Orthorhombic Nb3CrO8 from first principles

Nb3CrO8 was built from V3CrO8 (Immm; itself made from VO2 by substitution) by replacing V by Nb.

Structure relaxed by PBE in the program VASP. Relaxed separately: the machine-learned potential SevenNet-l3i5.

Computing times, on virtual CPUs of a shared server
Method | k-points | One run
PBE (VASP) | 7×7×7 | 3.2 min on 12 CPUs
SevenNet-l3i5 | n/a | 1.4 s on 1 CPU
One run is the wall time to compute the 12-atom cell from scratch, at fixed geometry with those k-points, plus any analysis of its bands, orbitals and charges, which differs between methods.

A machine-learned potential finds that this structure, once disturbed, distorts and gains at least 7 meV per atom. The density of states is a broadened average over interpolated bands, and can be 20% or more from the value at the Fermi level itself. PBE often misses the gap of magnetic compounds like this one. The spins were started parallel, and another order may lie lower.

Property | Method and value
Formation energy (eV/atom) | PBE gives −2.483
Spin moment per atom (μB) | PBE gives 0.22
Volume per atom (Å³) | PBE gives 11.49, SevenNet-l3i5 gives 12.18
Bulk modulus (GPa) | SevenNet-l3i5 gives 180
Density of states within 0.4 eV of E_F (states/eV per atom) | PBE gives 0.36

It has no band gap in PBE, and the states at the Fermi level are mainly Nb d.

At 0 K, SevenNet-l3i5 finds no imaginary vibration at the zone centre.

data_Nb3CrO8
_symmetry_space_group_name_H-M 'Immm'
_symmetry_Int_Tables_number 71
_cell_length_a 5.962
_cell_length_b 6.75
_cell_length_c 6.852
_cell_angle_alpha 90
_cell_angle_beta 90
_cell_angle_gamma 90
loop_
_atom_site_label
_atom_site_fract_x
_atom_site_fract_y
_atom_site_fract_z
O1 0 0 0.2886
O2 0.2499 0.2 0
O3 0 0.5 0.2046
Nb1 0.2362 0 0.5
Nb2 0.5 0 0
Cr1 0 0 0